Relaxed structures: InGaN2

A uniaxial stress strained InGaN2 along [0001]. Positive strain is tensile. Indices refer to the conventional cell of the ordered crystal (R-3m). The atoms and the rest of the lattice relaxed, so that the only stress is the imposed one.

InGaN2 (R-3m), +1% uniaxial strain along [0001], relaxed in PBEsol (Quantum ESPRESSO):
{"group": "R-3m", "cell": {"a": 3.128, "c": 15.582}, "sites": [["Ga", "3a", 0, 0, 0], ["In", "3b", 0, 0, 0.5], ["N", "6c", 0, 0, 0.2577]]}

InGaN2 (R-3m), +2% uniaxial strain along [0001], relaxed in PBEsol (Quantum ESPRESSO):
{"group": "R-3m", "cell": {"a": 3.122, "c": 15.736}, "sites": [["Ga", "3a", 0, 0, 0], ["In", "3b", 0, 0, 0.5], ["N", "6c", 0, 0, 0.2578]]}

InGaN2 (R-3m), +3% uniaxial strain along [0001], relaxed in PBEsol (Quantum ESPRESSO):
{"group": "R-3m", "cell": {"a": 3.117, "c": 15.89}, "sites": [["Ga", "3a", 0, 0, 0], ["In", "3b", 0, 0, 0.5], ["N", "6c", 0, 0, 0.2578]]}

InGaN2 (R-3m), +3% uniaxial strain along [0001], other dimensions held, relaxed in PBEsol (Quantum ESPRESSO):
{"group": "R-3m", "cell": {"a": 3.135, "c": 15.89}, "sites": [["Ga", "3a", 0, 0, 0], ["In", "3b", 0, 0, 0.5], ["N", "6c", 0, 0, 0.2578]]}
